Computed properties of HfNb2V3N6 (P312)

This crystal was built from HfNb2Mo3N6 (P312; itself made from MoN by substitution) by replacing Mo by V.

How was it computed?
The geometry is from PBEsol (our DFT code, 420 eV cutoff) under symmetry constraints. Values from the machine-learned potential MACE-MPA-0 and LDA (VASP) follow a separate relaxation.

Computing times, on virtual CPUs of a shared AMD EPYC server
Method | k-points | One run
PBEsol (our DFT code) | 8×8×6 | 1.9 min on 1 CPU
LDA (VASP) | 8×8×6 | not given
r2SCAN (our DFT code) | 8×8×6 | 98 s on 2 CPUs
HSE06 (VASP) | 8×8×6 | not given
MACE-MPA-0 | n/a | under 1 s on 1 CPU
One run is the wall time to compute the 12-atom cell from scratch, at fixed geometry with those k-points, plus any analysis of its bands, orbitals and charges, which differs between methods. HSE06 (VASP) takes its exact exchange from every second k-point along each axis.

Bulk HfNb2V3N6 was computed with parallel spins. At its relaxed geometry under PBEsol, one antiparallel start ends within 15 meV per magnetic atom, so the true order is left open.

Where are the atoms?
The crystal is trigonal (P312). Its primitive cell in POSCAR format:
HfNb2V3N6
1.0
4.9549 0 0
-2.4774 4.2911 0
0 0 5.525
N Nb V Hf
6 2 3 1
Direct
0.3473 0.0103 0.2416
0.3473 0.3369 0.7584
0.6631 0.6527 0.2416
0.6631 0.0103 0.7584
0.9897 0.3369 0.2416
0.9897 0.6527 0.7584
0 0 0
0 0 0.5
0.3333 0.6667 0
0.6667 0.3333 0
0.6667 0.3333 0.5
0.3333 0.6667 0.5

What does the calculation predict?
Property | PBEsol | MACE-MPA-0 | LDA
Formation energy (eV/atom) | −1.187 | −0.976 | −1.401
Spin moment per atom (μB) | 0.03 | n/a | 0.00
Volume per atom (Å³) | 9.79 | 10.29 | 9.68
Bulk modulus (GPa) | 306 | 275 | n/a

It has no band gap in PBEsol, and the states at the Fermi level are mainly V d and Nb d. r2SCAN-L in the program VASP has no result, as it failed a test of convergence. The hybrid HSE06 in our DFT code has no result, as its electronic state failed the program's own checks.

What is known of its stability?
At 0 K, PBEsol finds no imaginary vibration at the zone centre.